Relaxed structures: SrZrO3

In SrZrO3, a fraction x of the Sr atoms was replaced by Ba. Every composition used one cell of 10 atoms with 2 of these sites, and the atoms and the lattice relaxed.

SrZrO3 (Imma), relaxed in PBEsol (VASP):
{"group": "Imma", "cell": {"a": 5.801, "b": 8.145, "c": 5.821}, "sites": [["O", "4e", 0, 0.25, 0.0842], ["O", "8g", 0.25, 0.0465, 0.75], ["Sr", "4e", 0, 0.25, 0.5116], ["Zr", "4a", 0, 0, 0]]}

SrZrO3 (Imma), relaxed in vdW-DF-cx (SIESTA):
{"group": "Imma", "cell": {"a": 5.817, "b": 8.175, "c": 5.851}, "sites": [["O", "4e", 0, 0.25, 0.0816], ["O", "8g", 0.25, 0.0449, 0.75], ["Sr", "4e", 0, 0.25, 0.5102], ["Zr", "4a", 0, 0, 0]]}

BaSrZr2O6 (Imm2), relaxed in vdW-DF-cx (SIESTA):
{"group": "Imm2", "cell": {"a": 5.882, "b": 8.281, "c": 5.903}, "sites": [["Ba", "2b", 0, 0.5, 0.4993], ["O", "2a", 0, 0, 0.0717], ["O", "2b", 0, 0.5, 0.9527], ["O", "8e", 0.242, 0.2183, 0.7412], ["Sr", "2a", 0, 0, 0.5095], ["Zr", "4d", 0, 0.2496, 0.0009]]}

BaZrO3 (Imma), relaxed in vdW-DF-cx (SIESTA):
{"group": "Imma", "cell": {"a": 5.941, "b": 8.401, "c": 5.942}, "sites": [["Ba", "4e", 0, 0.25, 0.5], ["O", "4e", 0, 0.25, 0.0092], ["O", "8g", 0.25, 0.0046, 0.75], ["Zr", "4a", 0, 0, 0]]}
